Relaxed structures: As4Se3

In As4Se3, one As atom in 16 (3-fold site) was replaced by Ge, Sn or Te. All runs used one cell of 28 atoms, in which the atoms and the lattice relaxed.

As4Se3 (R-3m), relaxed in optB88-vdW (VASP):
{"group": "R-3m", "cell": {"a": 3.838, "c": 38.556}, "sites": [["As", "6c", 0, 0, 0.1495], ["As", "6c", 0, 0, 0.2874], ["Se", "3a", 0, 0, 0], ["Se", "6c", 0, 0, 0.4174]]}

As4Se3 (R-3m), relaxed in r2SCAN+D3(BJ)+SOC (our DFT code):
{"group": "R-3m", "cell": {"a": 3.75, "c": 39.362}, "sites": [["As", "6c", 0, 0, 0.1501], ["As", "6c", 0, 0, 0.289], ["Se", "3a", 0, 0, 0], ["Se", "6c", 0, 0, 0.4147]]}

As4Se3 (R-3m), relaxed in HSE06+D3(BJ) (our DFT code):
{"group": "R-3m", "cell": {"a": 3.72, "c": 37.103}, "sites": [["As", "6c", 0, 0, 0.1492], ["As", "6c", 0, 0, 0.2871], ["Se", "3a", 0, 0, 0], ["Se", "6c", 0, 0, 0.4183]]}

Ge substituting for As (3-fold site) in As4Se3 (R-3m), 1 in 16, relaxed in r2SCAN+D3(BJ) (our DFT code):
{"group": "R3m", "cell": {"a": 7.507, "c": 39.142}, "sites": [["As", "3a", 0, 0, 0.2204], ["As", "3a", 0, 0, 0.3498], ["As", "3a", 0, 0, 0.798], ["As", "9b", 0.0013, 0.5007, 0.3486], ["As", "9b", 0.0019, 0.501, 0.6504], ["As", "9b", 0.1688, 0.3376, 0.5435], ["As", "9b", 0.1709, 0.3418, 0.1176], ["Ge", "3a", 0, 0, 0.6488], ["Se", "3a", 0, 0, 0.0811], ["Se", "3a", 0, 0, 0.4985], ["Se", "3a", 0, 0, 0.9144], ["Se", "9b", 0.0028, 0.5014, 0.5013], ["Se", "9b", 0.1671, 0.3342, 0.4175], ["Se", "9b", 0.1683, 0.3367, 0.2508]]}

Ge substituting for As (3-fold site) in As4Se3 (R-3m), 1 in 16, relaxed in rVV10 (our DFT code):
{"group": "R3m", "cell": {"a": 7.742, "c": 38.952}, "sites": [["As", "3a", 0, 0, 0.2035], ["As", "3a", 0, 0, 0.6494], ["As", "3a", 0, 0, 0.7787], ["As", "9b", 0.0042, 0.5021, 0.7887], ["As", "9b", 0.008, 0.504, 0.2169], ["As", "9b", 0.1671, 0.3342, 0.9844], ["As", "9b", 0.1675, 0.335, 0.6831], ["Ge", "3a", 0, 0, 0.3514], ["Se", "3a", 0, 0, 0.0834], ["Se", "3a", 0, 0, 0.501], ["Se", "3a", 0, 0, 0.9203], ["Se", "9b", 0.0011, 0.5006, 0.9178], ["Se", "9b", 0.0037, 0.5019, 0.081], ["Se", "9b", 0.1685, 0.337, 0.8323]]}

Ge substituting for As (3-fold site) in As4Se3 (R-3m), 1 in 16, relaxed in BEEF-vdW (VASP):
{"group": "R3m", "cell": {"a": 7.678, "c": 40.527}, "sites": [["As", "3a", 0, 0, 0.2215], ["As", "3a", 0, 0, 0.3495], ["As", "3a", 0, 0, 0.8009], ["As", "9b", 0.0009, 0.5004, 0.3483], ["As", "9b", 0.0024, 0.5012, 0.6506], ["As", "9b", 0.1693, 0.3386, 0.543], ["As", "9b", 0.1727, 0.3454, 0.1168], ["Ge", "3a", 0, 0, 0.649], ["Se", "3a", 0, 0, 0.0816], ["Se", "3a", 0, 0, 0.498], ["Se", "3a", 0, 0, 0.913], ["Se", "9b", 0.0004, 0.5002, 0.0849], ["Se", "9b", 0.006, 0.503, 0.502], ["Se", "9b", 0.1683, 0.3366, 0.25]]}

Ge substituting for As (3-fold site) in As4Se3 (R-3m), 1 in 16, relaxed in r2SCAN+D3(BJ)+SOC (our DFT code):
{"group": "R3m", "cell": {"a": 7.509, "c": 39.159}, "sites": [["As", "3a", 0, 0, 0.2018], ["As", "3a", 0, 0, 0.6502], ["As", "3a", 0, 0, 0.7795], ["As", "9b", 0.0043, 0.5021, 0.7899], ["As", "9b", 0.0086, 0.5043, 0.2159], ["As", "9b", 0.1673, 0.3346, 0.9847], ["As", "9b", 0.1676, 0.3352, 0.6829], ["Ge", "3a", 0, 0, 0.3512], ["Se", "3a", 0, 0, 0.0855], ["Se", "3a", 0, 0, 0.5015], ["Se", "3a", 0, 0, 0.919], ["Se", "9b", 0.0009, 0.5004, 0.9159], ["Se", "9b", 0.0034, 0.5017, 0.0826], ["Se", "9b", 0.1681, 0.3361, 0.832]]}

Sn substituting for As (3-fold site) in As4Se3 (R-3m), 1 in 16, relaxed in r2SCAN+D3(BJ) (our DFT code):
{"group": "R3m", "cell": {"a": 7.587, "c": 38.627}, "sites": [["As", "3a", 0, 0, 0.2028], ["As", "3a", 0, 0, 0.3498], ["As", "3a", 0, 0, 0.7811], ["As", "9b", 0.0038, 0.5019, 0.6503], ["As", "9b", 0.0046, 0.5023, 0.79], ["As", "9b", 0.0091, 0.5045, 0.2159], ["As", "9b", 0.1702, 0.3404, 0.6821], ["Se", "3a", 0, 0, 0.0855], ["Se", "3a", 0, 0, 0.5018], ["Se", "3a", 0, 0, 0.9184], ["Se", "9b", 0.0015, 0.5008, 0.0835], ["Se", "9b", 0.1677, 0.3355, 0.2506], ["Se", "9b", 0.1686, 0.3372, 0.8332], ["Sn", "3a", 0, 0, 0.644]]}

Sn substituting for As (3-fold site) in As4Se3 (R-3m), 1 in 16, relaxed in rVV10 (our DFT code):
{"group": "R3m", "cell": {"a": 7.811, "c": 38.645}, "sites": [["As", "3a", 0, 0, 0.2199], ["As", "3a", 0, 0, 0.6494], ["As", "3a", 0, 0, 0.7958], ["As", "9b", 0.0093, 0.5046, 0.6498], ["As", "9b", 0.1689, 0.3377, 0.5449], ["As", "9b", 0.169, 0.338, 0.6826], ["As", "9b", 0.1707, 0.3414, 0.1171], ["Se", "3a", 0, 0, 0.0806], ["Se", "3a", 0, 0, 0.4988], ["Se", "3a", 0, 0, 0.9168], ["Se", "9b", 0.0013, 0.5007, 0.0818], ["Se", "9b", 0.0043, 0.5022, 0.5002], ["Se", "9b", 0.1676, 0.3353, 0.2517], ["Sn", "3a", 0, 0, 0.3544]]}

Sn substituting for As (3-fold site) in As4Se3 (R-3m), 1 in 16, relaxed in BEEF-vdW (VASP):
{"group": "R3m", "cell": {"a": 7.755, "c": 40.236}, "sites": [["As", "3a", 0, 0, 0.2203], ["As", "3a", 0, 0, 0.6506], ["As", "3a", 0, 0, 0.8007], ["As", "9b", 0.01, 0.505, 0.6512], ["As", "9b", 0.1688, 0.3377, 0.6828], ["As", "9b", 0.1698, 0.3395, 0.5428], ["As", "9b", 0.1734, 0.3469, 0.1166], ["Se", "3a", 0, 0, 0.0822], ["Se", "3a", 0, 0, 0.4975], ["Se", "3a", 0, 0, 0.9127], ["Se", "9b", 0.0035, 0.5017, 0.0839], ["Se", "9b", 0.0076, 0.5038, 0.5011], ["Se", "9b", 0.1672, 0.3343, 0.249], ["Sn", "3a", 0, 0, 0.3542]]}

Sn substituting for As (3-fold site) in As4Se3 (R-3m), 1 in 16, relaxed in r2SCAN+D3(BJ)+SOC (our DFT code):
{"group": "R3m", "cell": {"a": 7.587, "c": 38.642}, "sites": [["As", "3a", 0, 0, 0.2029], ["As", "3a", 0, 0, 0.3498], ["As", "3a", 0, 0, 0.7812], ["As", "9b", 0.0038, 0.5019, 0.6503], ["As", "9b", 0.0047, 0.5024, 0.79], ["As", "9b", 0.009, 0.5045, 0.2159], ["As", "9b", 0.1701, 0.3402, 0.6821], ["Se", "3a", 0, 0, 0.0855], ["Se", "3a", 0, 0, 0.5018], ["Se", "3a", 0, 0, 0.9184], ["Se", "9b", 0.0016, 0.5008, 0.0835], ["Se", "9b", 0.1677, 0.3353, 0.2505], ["Se", "9b", 0.1685, 0.3371, 0.8332], ["Sn", "3a", 0, 0, 0.6439]]}

Te substituting for As (3-fold site) in As4Se3 (R-3m), 1 in 16, relaxed in r2SCAN+D3(BJ) (our DFT code):
{"group": "R3m", "cell": {"a": 7.563, "c": 39.836}, "sites": [["As", "3a", 0, 0, 0.2016], ["As", "3a", 0, 0, 0.6484], ["As", "3a", 0, 0, 0.7818], ["As", "9b", 0.0057, 0.5029, 0.7918], ["As", "9b", 0.012, 0.506, 0.2159], ["As", "9b", 0.0194, 0.5097, 0.6468], ["As", "9b", 0.1683, 0.3365, 0.6809], ["Se", "3a", 0, 0, 0.0885], ["Se", "3a", 0, 0, 0.5038], ["Se", "3a", 0, 0, 0.9197], ["Se", "9b", 0.1673, 0.3345, 0.4188], ["Se", "9b", 0.1674, 0.3348, 0.2483], ["Se", "9b", 0.1691, 0.3383, 0.8329], ["Te", "3a", 0, 0, 0.3498]]}

Te substituting for As (3-fold site) in As4Se3 (R-3m), 1 in 16, relaxed in rVV10 (our DFT code):
{"group": "R3m", "cell": {"a": 7.842, "c": 38.52}, "sites": [["As", "3a", 0, 0, 0.2174], ["As", "3a", 0, 0, 0.3516], ["As", "3a", 0, 0, 0.7928], ["As", "9b", 0.0008, 0.5004, 0.6506], ["As", "9b", 0.1701, 0.3402, 0.5442], ["As", "9b", 0.1715, 0.3429, 0.1177], ["As", "9b", 0.1759, 0.3518, 0.6861], ["Se", "3a", 0, 0, 0.0804], ["Se", "3a", 0, 0, 0.4978], ["Se", "3a", 0, 0, 0.916], ["Se", "9b", 0.0015, 0.5008, 0.0824], ["Se", "9b", 0.0035, 0.5018, 0.9172], ["Se", "9b", 0.0059, 0.503, 0.5], ["Te", "3a", 0, 0, 0.6494]]}

Te substituting for As (3-fold site) in As4Se3 (R-3m), 1 in 16, relaxed in BEEF-vdW (VASP):
{"group": "R3m", "cell": {"a": 7.724, "c": 41.603}, "sites": [["As", "3a", 0, 0, 0.2189], ["As", "3a", 0, 0, 0.3516], ["As", "3a", 0, 0, 0.801], ["As", "9b", 0.0043, 0.5021, 0.653], ["As", "9b", 0.17, 0.3401, 0.5406], ["As", "9b", 0.1744, 0.3488, 0.117], ["As", "9b", 0.1767, 0.3533, 0.6865], ["Se", "3a", 0, 0, 0.0813], ["Se", "3a", 0, 0, 0.4949], ["Se", "3a", 0, 0, 0.9092], ["Se", "9b", 0.0025, 0.5012, 0.0861], ["Se", "9b", 0.0077, 0.5039, 0.5009], ["Se", "9b", 0.1668, 0.3336, 0.2462], ["Te", "3a", 0, 0, 0.6516]]}

Te substituting for As (3-fold site) in As4Se3 (R-3m), 1 in 16, relaxed in optB88-vdW (VASP):
{"group": "R3m", "cell": {"a": 7.772, "c": 38.195}, "sites": [["As", "3a", 0, 0, 0.2059], ["As", "3a", 0, 0, 0.3518], ["As", "3a", 0, 0, 0.7818], ["As", "9b", 0, 0.5, 0.7882], ["As", "9b", 0.0018, 0.5009, 0.6508], ["As", "9b", 0.0024, 0.5012, 0.2144], ["As", "9b", 0.1754, 0.3509, 0.6869], ["Se", "3a", 0, 0, 0.082], ["Se", "3a", 0, 0, 0.4995], ["Se", "3a", 0, 0, 0.9184], ["Se", "9b", 0.0026, 0.5013, 0.0815], ["Se", "9b", 0.004, 0.502, 0.9164], ["Se", "9b", 0.1675, 0.335, 0.8322], ["Te", "3a", 0, 0, 0.6494]]}

Te substituting for As (3-fold site) in As4Se3 (R-3m), 1 in 16, relaxed in r2SCAN+D3(BJ)+SOC (our DFT code):
{"group": "R3m", "cell": {"a": 7.571, "c": 39.773}, "sites": [["As", "3a", 0, 0, 0.2017], ["As", "3a", 0, 0, 0.6482], ["As", "3a", 0, 0, 0.7818], ["As", "9b", 0.0059, 0.5029, 0.7918], ["As", "9b", 0.012, 0.506, 0.216], ["As", "9b", 0.0193, 0.5097, 0.6467], ["As", "9b", 0.1684, 0.3368, 0.6808], ["Se", "3a", 0, 0, 0.0884], ["Se", "3a", 0, 0, 0.5038], ["Se", "3a", 0, 0, 0.9199], ["Se", "9b", 0.1672, 0.3345, 0.4189], ["Se", "9b", 0.1675, 0.335, 0.2484], ["Se", "9b", 0.1691, 0.3383, 0.8329], ["Te", "3a", 0, 0, 0.3498]]}
